Relaxed structures: CrN

Films of CrN with (11-20) faces were cut to different thicknesses. Each has the bulk's composition, and bare surfaces. The in-plane lattice was held at the bulk's, and all atoms relaxed.

CrN (P63/mmc), relaxed in PBEsol (Quantum ESPRESSO):
{"group": "P6_3/mmc", "cell": {"a": 2.655, "c": 10.237}, "sites": [["Cr", "2a", 0, 0, 0], ["Cr", "2b", 0, 0, 0.25], ["N", "4f", "1/3", "2/3", 0.1264]]}

The (11-20) surface of CrN (P63/mmc), 4.0 Å film, relaxed in PBEsol (Quantum ESPRESSO):
24
Lattice="10.2367 0 0 0 4.599 0 0 0 15.6548" pbc="T T F"
N 6.34 0.859 6.525
N 9.015 0.859 6.525
N 1.222 3.74 6.525
N 3.896 3.74 6.525
Cr 7.677 2.13 6.696
Cr 0 2.299 6.696
Cr 5.118 2.299 6.696
Cr 2.559 2.469 6.696
Cr 0 0 7.827
Cr 5.118 0 7.827
Cr 7.677 0.024 7.827
N 1.276 1.464 7.827
N 3.843 1.464 7.827
N 6.394 3.135 7.827
N 8.961 3.135 7.827
Cr 2.559 4.575 7.827
Cr 7.677 2.13 8.959
Cr 0 2.299 8.959
Cr 5.118 2.299 8.959
Cr 2.559 2.469 8.959
N 6.34 0.859 9.13
N 9.015 0.859 9.13
N 1.222 3.74 9.13
N 3.896 3.74 9.13

The (11-20) surface of CrN (P63/mmc), 5.3 Å film, spin-polarized, relaxed in PBEsol (Quantum ESPRESSO):
32
Lattice="10.2367 0 0 0 4.599 0 0 0 16.9822" pbc="T T F"
N 6.339 0.889 6.478
N 9.016 0.889 6.478
N 1.221 3.71 6.478
N 3.897 3.71 6.478
Cr 7.677 2.175 6.647
Cr 2.559 2.424 6.647
Cr 0 2.299 6.805
Cr 5.118 2.299 6.805
Cr 0 0 7.691
Cr 5.118 0 7.691
Cr 7.677 0.046 7.785
N 1.313 1.471 7.829
N 3.805 1.471 7.829
N 6.432 3.128 7.829
N 8.923 3.128 7.829
Cr 2.559 4.553 7.785
N 6.432 0.829 9.153
N 8.923 0.829 9.153
Cr 2.559 2.254 9.197
Cr 7.677 2.345 9.197
N 1.313 3.77 9.153
N 3.805 3.77 9.153
Cr 0 2.299 9.291
Cr 5.118 2.299 9.291
Cr 0 0 10.178
Cr 5.118 0 10.178
Cr 2.559 0.124 10.335
Cr 7.677 4.475 10.335
N 1.221 1.411 10.504
N 3.897 1.411 10.504
N 6.339 3.188 10.504
N 9.016 3.188 10.504

The (11-20) surface of CrN (P63/mmc), 6.6 Å film, spin-polarized, relaxed in PBEsol (Quantum ESPRESSO) (doubtful):
40
Lattice="10.2367 0 0 0 4.599 0 0 0 18.3096" pbc="T T F"
N 6.349 0.86 6.483
N 9.006 0.86 6.483
N 1.231 3.739 6.483
N 3.888 3.739 6.483
Cr 7.677 2.149 6.62
Cr 2.559 2.45 6.62
Cr 0 2.299 6.72
Cr 5.118 2.299 6.72
Cr 0 0 7.693
Cr 5.118 0 7.693
Cr 7.677 0.029 7.814
N 1.303 1.503 7.807
N 3.816 1.503 7.807
N 6.421 3.096 7.807
N 8.934 3.096 7.807
Cr 2.559 4.57 7.814
N 6.411 0.772 9.155
N 8.944 0.772 9.155
Cr 0 2.299 9.155
Cr 2.559 2.29 9.155
Cr 5.118 2.299 9.155
Cr 7.677 2.309 9.155
N 1.292 3.827 9.155
N 3.826 3.827 9.155
Cr 7.677 0.029 10.496
N 1.303 1.503 10.503
N 3.816 1.503 10.503
N 6.421 3.096 10.503
N 8.934 3.096 10.503
Cr 2.559 4.57 10.496
Cr 0 0 10.617
Cr 5.118 0 10.617
Cr 0 2.299 11.59
Cr 5.118 2.299 11.59
Cr 7.677 2.149 11.689
Cr 2.559 2.45 11.689
N 6.349 0.86 11.827
N 9.006 0.86 11.827
N 1.231 3.739 11.827
N 3.888 3.739 11.827
